Relaxed structures: ZnSnSb2

In ZnSnSb2, every Sb atom was replaced by P or As. Each began in the structure of ZnSnSb2, and the atoms and the lattice relaxed within its symmetry.

ZnSnSb2 (I-42d), relaxed in WC (GPAW):
{"group": "I-42d", "cell": {"a": 6.265, "c": 12.596}, "sites": [["Sb", "8d", 0.222, 0.75, 0.125], ["Sn", "4b", 0, 0, 0.5], ["Zn", "4a", 0, 0, 0]]}

ZnSnP2 (I-42d), relaxed in WC (GPAW):
{"group": "I-42d", "cell": {"a": 5.622, "c": 11.281}, "sites": [["P", "8d", 0.2258, 0.75, 0.125], ["Sn", "4b", 0, 0, 0.5], ["Zn", "4a", 0, 0, 0]]}

ZnSnAs2 (I-42d), relaxed in WC (GPAW):
{"group": "I-42d", "cell": {"a": 5.842, "c": 11.743}, "sites": [["As", "8d", 0.2243, 0.75, 0.125], ["Sn", "4b", 0, 0, 0.5], ["Zn", "4a", 0, 0, 0]]}

ZnSnAs2 (I-42d), held on the lattice of ZnSnSb2, relaxed in PBEsol (VASP):
{"group": "I-42d", "cell": {"a": 6.277, "c": 12.622}, "sites": [["As", "8d", 0.233, 0.75, 0.125], ["Sn", "4b", 0, 0, 0.5], ["Zn", "4a", 0, 0, 0]]}

ZnSnAs2 (I-42d), held on the lattice of ZnSnSb2, relaxed in WC (GPAW):
{"group": "I-42d", "cell": {"a": 6.265, "c": 12.596}, "sites": [["As", "8d", 0.2326, 0.75, 0.125], ["Sn", "4b", 0, 0, 0.5], ["Zn", "4a", 0, 0, 0]]}
